Computed properties of SnPt3S4Se4 (P3m1)

The starting structure is that of PtSe2 (P-3m1), with 1/4 of the Pt replaced by Sn and 1/2 of the Se replaced by S in one ordered arrangement.

Method
r2SCAN+D3(BJ): meta-GGA DFT (VASP), gave the structure
HSE06+D3(BJ): hybrid DFT (VASP), at the r2SCAN+D3(BJ) geometry
rev-vdW-DF2: plane-wave DFT (VASP), relaxed for itself

Computing times, on virtual CPUs of a shared Intel Xeon server
Method | k-points | One run
r2SCAN+D3(BJ) (VASP) | 11×11×2 | not given
r2SCAN+D3(BJ) (GPAW) | 11×11×2 | 4.6 min on 8 CPUs
rev-vdW-DF2 (VASP) | 11×11×2 | not given
SCAN (VASP) | 11×11×2 | not given
SCAN+rVV10 (VASP) | 11×11×2 | not given
HSE06+D3(BJ) (VASP) | 10×10×2 | not given
One run is the wall time to compute the 12-atom cell from scratch, at fixed geometry with those k-points, plus any analysis of its bands, orbitals and charges, which differs between methods. HSE06+D3(BJ) (VASP) takes its exact exchange from every second k-point along each axis.

Spin-orbit coupling is left out of the properties listed below, though the crystal holds Pt. The formation energy's elemental references include the S8 molecule. The density of states is a broadened average over interpolated bands, and can be 20% or more from the value at the Fermi level itself.

Structure
data_SnPt3S4Se4
_symmetry_space_group_name_H-M 'P3m1'
_symmetry_Int_Tables_number 156
_cell_length_a 3.661
_cell_length_b 3.661
_cell_length_c 21.8
_cell_angle_alpha 90
_cell_angle_beta 90
_cell_angle_gamma 120
loop_
_atom_site_label
_atom_site_fract_x
_atom_site_fract_y
_atom_site_fract_z
S1 0.3333 0.6667 0.061
S2 0.6667 0.3333 0.6906
S3 0.6667 0.3333 0.954
S4 0.3333 0.6667 0.8248
Se1 0.6667 0.3333 0.1808
Se2 0.6667 0.3333 0.4317
Se3 0.3333 0.6667 0.3031
Se4 0.3333 0.6667 0.5541
Sn1 0 0 0.7578
Pt1 0 0 0.0077
Pt2 0 0 0.2418
Pt3 0 0 0.4927

Properties
Band gap (eV): r2SCAN+D3(BJ) gives 0.15, HSE06+D3(BJ) gives 0.44, rev-vdW-DF2 gives 0.00
Formation energy (eV/atom): r2SCAN+D3(BJ) gives −0.483, rev-vdW-DF2 gives −0.425
Volume per atom (Å³): r2SCAN+D3(BJ) gives 21.08, rev-vdW-DF2 gives 20.71
Density of states within 0.4 eV of E_F (states/eV per atom): rev-vdW-DF2 gives 0.20

The tight-binding model GFN1-xTB disagrees on the volume per atom, giving 17.51 Å³.